Relaxed structures: AgAl3

Films of AgAl3 were cut with (001), (010) or (110) faces. Each has the bulk's composition, and bare surfaces. Indices refer to the conventional cell of the ordered crystal (P2/c). On the cubic axes of the simpler crystal in which Al and Ag aren't told apart, (001) is of the type {111}, (010) is of the type {110} and (110) is of the type {210}. The in-plane lattice was held at the bulk's, and all atoms relaxed.

AgAl3 (P2/c), relaxed in PBE:
{"group": "P2/c", "cell": {"a": 5.026, "b": 5.74, "c": 4.998, "beta": 110.66}, "sites": [["Ag", "2f", 0.5, 0.1372, 0.75], ["Al", "2e", 0, 0.1266, 0.25], ["Al", "2e", 0, 0.3786, 0.75], ["Al", "2f", 0.5, 0.3695, 0.25]]}

The (001) surface of AgAl3 (P2/c), 12.1 Å film, relaxed in PBE:
20
Lattice="5.0268 0 0 0 5.7382 0 0 0 22.6565" pbc="T T F"
Ag 1.997 4.993 6.594
Al 4.484 0.695 6.68
Al 1.933 2.108 6.668
Al 4.455 3.576 6.719
Ag 1.104 0.785 9.035
Al 3.601 2.159 9.026
Al 1.124 3.636 8.992
Al 3.62 5.03 9.03
Al 2.736 0.71 11.328
Al 0.223 2.124 11.328
Al 2.736 3.58 11.328
Ag 0.223 4.931 11.328
Ag 4.368 0.785 13.622
Al 1.871 2.159 13.631
Al 1.852 5.03 13.626
Al 4.348 3.636 13.664
Al 1.018 3.576 15.937
Al 0.988 0.695 15.976
Al 3.539 2.108 15.988
Ag 3.475 4.993 16.062

The (010) surface of AgAl3 (P2/c), 11.5 Å film, relaxed in PBE:
16
Lattice="4.9966 -0.0839 0 -1.6949 4.7325 0 0 0 23.0842" pbc="T T F"
Al 1.249 -0.021 6.577
Ag 2.9 2.303 6.657
Al 3.747 -0.063 7.828
Al 0.402 2.345 7.851
Al 1.249 -0.021 9.402
Al 2.9 2.303 9.441
Ag 0.402 2.345 10.73
Al 3.747 -0.063 10.761
Al 1.249 -0.021 12.324
Ag 2.9 2.303 12.354
Al 0.402 2.345 13.644
Al 3.747 -0.063 13.682
Al 2.9 2.303 15.233
Al 1.249 -0.021 15.256
Ag 0.402 2.345 16.427
Al 3.747 -0.063 16.507

The (110) surface of AgAl3 (P2/c), 14.3 Å film, relaxed in PBE:
32
Lattice="4.9966 -0.052 0 -1.6949 7.4363 0 0 0 26.4263" pbc="T T F"
Al -0.375 4.426 6.468
Ag 3.066 0.683 6.672
Al -1.155 7.03 7.1
Al 2.114 3.305 7.153
Al -0.303 2.215 8.202
Al 1.314 5.846 8.158
Al 2.096 1.044 9.121
Ag 3.779 4.835 9.126
Al 2.944 7.346 9.948
Ag 1.319 3.605 10.053
Al 3.814 2.531 10.89
Al 0.462 6.221 10.943
Al 1.328 1.359 11.843
Al 2.959 5.078 11.859
Ag 3.843 0.272 12.68
Al 0.475 3.957 12.788
Al 2.968 2.831 13.638
Ag -0.4 6.516 13.747
Al 0.483 1.709 14.568
Al 2.114 5.429 14.584
Al 2.981 0.566 15.483
Al -0.372 4.257 15.536
Ag 2.123 3.182 16.374
Al -1.197 6.878 16.479
Ag -0.337 1.953 17.3
Al 1.347 5.744 17.305
Al 3.745 4.573 18.225
Al 2.129 0.941 18.269
Al 1.328 3.482 19.273
Al 2.902 7.194 19.326
Ag 0.376 6.105 19.754
Al 3.817 2.361 19.959
